Relaxed structures: HfWO4

In HfWO4, a fraction x of the Hf atoms was replaced by Ti. Every composition used one cell of 12 atoms with 2 of these sites, and the atoms and the lattice relaxed.

HfTiW2O8 (P1), relaxed in r2SCAN (VASP):
12
Lattice="-1.059 -0.0146 -4.8682 -0.0105 4.9609 0.0171 5.225 -0.011 -0.0098" pbc="T T T"
O 2.373 2.086 -4.515
O -0.262 2.832 -4.493
W 0.805 1.466 -3.506
W 3.371 3.471 -3.499
O -0.519 0.012 -2.784
O 2.112 -0.011 -2.772
O 4.666 2.425 -2.147
O 2.079 2.455 -2.132
Ti 3.392 0.944 -1.389
Hf 0.767 3.977 -1.379
O 1.805 0.385 -0.297
O 4.354 4.609 -0.27

TiWO4 (Pc), relaxed in r2SCAN (VASP):
{"group": "Pc", "cell": {"a": 4.918, "b": 4.883, "c": 5.165, "beta": 102.47}, "sites": [["O", "2a", 0.0614, 0.0724, 0.3551], ["O", "2a", 0.4364, 0.498, 0.9826], ["O", "2a", 0.5699, 0.0009, 0.0186], ["O", "2a", 0.9311, 0.4236, 0.6436], ["Ti", "2a", 0.2836, 0.1907, 0.7048], ["W", "2a", 0.7177, 0.2986, 0.2953]]}
